Relaxed structures: Hf6CoNi3Si6

Biaxial strain was applied to Hf6CoNi3Si6 in the (001) plane. Positive strain is tensile. Indices refer to the conventional cell of the ordered crystal (Cm). The atoms and the rest of the lattice relaxed, so that the only stress is the imposed one.

Hf6CoNi3Si6 (Cm), -1.5% biaxial strain in the (001) plane, relaxed in PBEsol (VASP):
{"group": "Cm", "cell": {"a": 9.635, "b": 3.745, "c": 12.902, "beta": 90.14}, "sites": [["Co", "2a", 0.2788, 0, 0.9119], ["Hf", "2a", 0.074, 0.5, 0.8829], ["Hf", "2a", 0.0742, 0.5, 0.6176], ["Hf", "2a", 0.1339, 0, 0.25], ["Hf", "2a", 0.366, 0.5, 0.7511], ["Hf", "2a", 0.4263, 0, 0.1165], ["Hf", "2a", 0.4267, 0, 0.382], ["Ni", "2a", 0.2191, 0.5, 0.4078], ["Ni", "2a", 0.2192, 0.5, 0.0884], ["Ni", "2a", 0.2814, 0, 0.5927], ["Si", "2a", 0.1112, 0, 0.0403], ["Si", "2a", 0.1138, 0, 0.46], ["Si", "2a", 0.1602, 0, 0.7516], ["Si", "2a", 0.3415, 0.5, 0.2489], ["Si", "2a", 0.3866, 0.5, 0.9583], ["Si", "2a", 0.387, 0.5, 0.5401]]}

Hf6CoNi3Si6 (Cm), -0.75% biaxial strain in the (001) plane, relaxed in PBEsol (VASP):
{"group": "Cm", "cell": {"a": 9.708, "b": 3.773, "c": 12.827, "beta": 90.18}, "sites": [["Co", "2a", 0.2789, 0, 0.914], ["Hf", "2a", 0.0736, 0.5, 0.8827], ["Hf", "2a", 0.0741, 0.5, 0.6179], ["Hf", "2a", 0.1342, 0, 0.2501], ["Hf", "2a", 0.3657, 0.5, 0.751], ["Hf", "2a", 0.4264, 0, 0.1166], ["Hf", "2a", 0.4269, 0, 0.3818], ["Ni", "2a", 0.2193, 0.5, 0.4094], ["Ni", "2a", 0.2193, 0.5, 0.0866], ["Ni", "2a", 0.2814, 0, 0.591], ["Si", "2a", 0.1103, 0, 0.0405], ["Si", "2a", 0.1128, 0, 0.4596], ["Si", "2a", 0.1613, 0, 0.7519], ["Si", "2a", 0.3404, 0.5, 0.2488], ["Si", "2a", 0.3873, 0.5, 0.9578], ["Si", "2a", 0.388, 0.5, 0.5404]]}

Hf6CoNi3Si6 (Cm), +0.75% biaxial strain in the (001) plane, relaxed in PBEsol (VASP):
{"group": "Cm", "cell": {"a": 9.855, "b": 3.831, "c": 12.695, "beta": 90.2}, "sites": [["Co", "2a", 0.2793, 0, 0.9172], ["Hf", "2a", 0.0728, 0.5, 0.8823], ["Hf", "2a", 0.0735, 0.5, 0.6183], ["Hf", "2a", 0.1352, 0, 0.25], ["Hf", "2a", 0.3648, 0.5, 0.7508], ["Hf", "2a", 0.4268, 0, 0.1166], ["Hf", "2a", 0.4276, 0, 0.3815], ["Ni", "2a", 0.2193, 0.5, 0.084], ["Ni", "2a", 0.2194, 0.5, 0.4122], ["Ni", "2a", 0.2814, 0, 0.588], ["Si", "2a", 0.1092, 0, 0.0407], ["Si", "2a", 0.1113, 0, 0.4593], ["Si", "2a", 0.1634, 0, 0.7523], ["Si", "2a", 0.3383, 0.5, 0.2488], ["Si", "2a", 0.3881, 0.5, 0.9573], ["Si", "2a", 0.3896, 0.5, 0.5407]]}

Hf6CoNi3Si6 (Cm), +1.5% biaxial strain in the (001) plane, relaxed in PBEsol (VASP):
{"group": "Cm", "cell": {"a": 9.929, "b": 3.859, "c": 12.636, "beta": 90.2}, "sites": [["Co", "2a", 0.2796, 0, 0.9184], ["Hf", "2a", 0.0722, 0.5, 0.8821], ["Hf", "2a", 0.0732, 0.5, 0.6184], ["Hf", "2a", 0.1358, 0, 0.25], ["Hf", "2a", 0.3641, 0.5, 0.7507], ["Hf", "2a", 0.427, 0, 0.1167], ["Hf", "2a", 0.428, 0, 0.3814], ["Ni", "2a", 0.2191, 0.5, 0.083], ["Ni", "2a", 0.2194, 0.5, 0.4134], ["Ni", "2a", 0.2815, 0, 0.5867], ["Si", "2a", 0.1089, 0, 0.0406], ["Si", "2a", 0.1107, 0, 0.4592], ["Si", "2a", 0.1642, 0, 0.7524], ["Si", "2a", 0.3376, 0.5, 0.2488], ["Si", "2a", 0.3884, 0.5, 0.9574], ["Si", "2a", 0.3902, 0.5, 0.5408]]}

Hf6CoNi3Si6 (Cm), +1.5% biaxial strain in the (001) plane, other dimensions held, relaxed in PBEsol (VASP):
{"group": "Cm", "cell": {"a": 9.929, "b": 3.859, "c": 12.758, "beta": 90.2}, "sites": [["Co", "2a", 0.2793, 0, 0.9178], ["Hf", "2a", 0.0729, 0.5, 0.8824], ["Hf", "2a", 0.0736, 0.5, 0.6183], ["Hf", "2a", 0.1353, 0, 0.25], ["Hf", "2a", 0.3647, 0.5, 0.7507], ["Hf", "2a", 0.4266, 0, 0.1165], ["Hf", "2a", 0.4276, 0, 0.3815], ["Ni", "2a", 0.2193, 0.5, 0.0835], ["Ni", "2a", 0.2195, 0.5, 0.4126], ["Ni", "2a", 0.2815, 0, 0.5876], ["Si", "2a", 0.1092, 0, 0.0408], ["Si", "2a", 0.1112, 0, 0.4592], ["Si", "2a", 0.1638, 0, 0.7524], ["Si", "2a", 0.3379, 0.5, 0.2488], ["Si", "2a", 0.3881, 0.5, 0.9572], ["Si", "2a", 0.3897, 0.5, 0.5408]]}
